Trigonal BaPt2Ni from first principles

BaPt2Ni was modelled from BaIr2Ni (R-3m) by replacing Ir by Pt.

Structure relaxed by r2SCAN in a DFT program. Relaxed separately: the hybrid HSE06.

Computing times, on virtual CPUs of a shared AMD EPYC server
Method | k-points | One run
r2SCAN | 11×11×11 | 57 s on 1 CPU
r2SCAN+rVV10+SOC | 11×11×11 | 55 s on 2 CPUs
HSE06 | 9×9×9 | 31 s on 8 CPUs
HSE12s+SOC | 9×9×9 | 2.9 min on 16 CPUs
PBEsol+DMFT (w2dynamics) | 10×10×10 | not given
One run is the wall time to compute the 4-atom cell from scratch, at fixed geometry with those k-points, plus any analysis of its bands, orbitals and charges, which differs between methods. DMFT's k-points and times are for primitive cells, which can have fewer atoms, and one run covers its bands and all the iterations of its loop.

The properties listed below are for a state with no moment on Ni. The plasma energy is the unscreened one, from the bands' slopes on the Fermi surface, which was sampled on a fine grid of its own, and not on the k-mesh. It is not the plasmon's energy, which is shifted by transitions between bands. Among metals that have been measured, Drude fits to optical data mostly come within 10% of such values for simple and noble metals. They are up to about 40% lower for transition metals and their compounds, and lower still for strongly correlated ones. The mean over directions is a root mean square, and can be far from the value in any one direction: here the values in the basal plane and along c differ by a factor of up to 4.1. Spin-orbit coupling can matter with Pt: in tests on metals with 5d elements, it lowered the plasma energy by 5% typically and 17% at most. The resistivity is only the part that phonons cause in a perfect, ordered crystal, by the Boltzmann equation with harmonic phonons and no thermal expansion. In tests, half of 74 compounds measured 1.1 to 2 times r2SCAN's value, or 1.2 to 2.1 times PBEsol's, in part from their defects. A quarter measured more, carbides often several times as much, and a few about a third less than was computed. Spin-orbit coupling is left out, and can matter with Pt: in tests with Ta, W, Re, Ir and Pt, leaving it out put the resistivity 4 to 36% low. The mean over directions is the inverse of the mean conductivity, and is near a polycrystal's value. HSE06 tends to make a metal's bands too wide and its moments too large, so a GGA is often nearer to measurement.

The crystal is trigonal, R-3m (No. 166, hexagonal axes), with a = 4.411 Å, c = 16.420 Å. Its sites are Ni 3b (0, 0, 1/2); Ba 3a (0, 0, 0); Pt 6c (0, 0, 0.1839).

Formation energy (eV/atom): r2SCAN gives −0.509, HSE06 gives −0.492
Volume per atom (Å³): r2SCAN gives 23.06, HSE06 gives 23.06
Resistivity from phonons at 300 K (mean over directions), in μΩ cm: r2SCAN gives 12.0
Drude plasma energy (mean over directions), in eV: r2SCAN gives 5.18

It has no band gap in r2SCAN, and the states at the Fermi level are mainly Ni d and Pt d. It has none in HSE06 or HSE12s+SOC either. Dynamical mean-field theory (PBEsol+DMFT in w2dynamics; U = 8.5 eV and J = 0.93 eV on Ni d) describes the paramagnet at 600 K. Such results depend on U and J. The paramagnet is a Fermi liquid. It has a mass enhancement of 1.4 and no large unscreened d moment.

At 0 K, r2SCAN finds no imaginary vibration in a supercell of 256 atoms.